Trigonal Rb2TeCl3I3 from first principles

This crystal was built from Cs2TeCl3I3 (R3m; itself made from Cs2SnI6 by substitution) by replacing Cs by Rb.

The geometry is from PBEsol (VASP, 450 eV cutoff) under symmetry constraints. Single-point runs followed with the hybrid PBE0@PBE (GPAW). Values from the machine-learned potential PET-OMat-S follow a separate relaxation.

Computing times, on virtual CPUs of a shared server
Method | k-points | One run
PBEsol (VASP) | 4×4×4 | not given
r2SCAN (GPAW) | 4×4×4 | 6.9 min on 4 CPUs
PBE0@PBE (GPAW) | 2×2×2 | 1.7 min on 2 CPUs
PET-OMat-S | n/a | under 1 s on 1 CPU
One run is the wall time to compute the 9-atom cell from scratch, at fixed geometry with those k-points, plus any analysis of its bands, orbitals and charges, which differs between methods.

A machine-learned potential finds that this structure, once disturbed, distorts and gains at least 15 meV per atom. Spin-orbit coupling is left out of the properties listed below, though the crystal holds I and Te. The formation energy's elemental references include the I2 molecule.

The crystal is trigonal (R3m). Its primitive cell in fractional coordinates:
a, b, c = 7.729, 7.729, 7.729 Å; α, β, γ = 62.02°, 62.02°, 62.02°
Cl 0.7634 0.7634 0.2121
Cl 0.2121 0.7634 0.7634
Cl 0.7634 0.2121 0.7634
Te 0.9941 0.9941 0.9941
I 0.7416 0.2562 0.2562
I 0.2562 0.2562 0.7416
I 0.2562 0.7416 0.2562
Rb 0.7642 0.7642 0.7642
Rb 0.2487 0.2487 0.2487

Te has 3 Cl at 2.56 and 3 I at 2.91 Å.

Band gap (eV): PBEsol gives 1.82, PBE0@PBE gives 3.12
Formation energy (eV/atom): PBEsol gives −1.129, PET-OMat-S gives −1.168
Volume per atom (Å³): PBEsol gives 37.92, PET-OMat-S gives 42.14
Harmonic-mean electron mass (m_e): PBEsol gives 0.440

In PBEsol the gap is indirect; the valence edge is mainly I p and Cl p.

At 0 K, PET-OMat-S finds it unstable, with imaginary vibration at the zone centre (down to 29i cm⁻¹).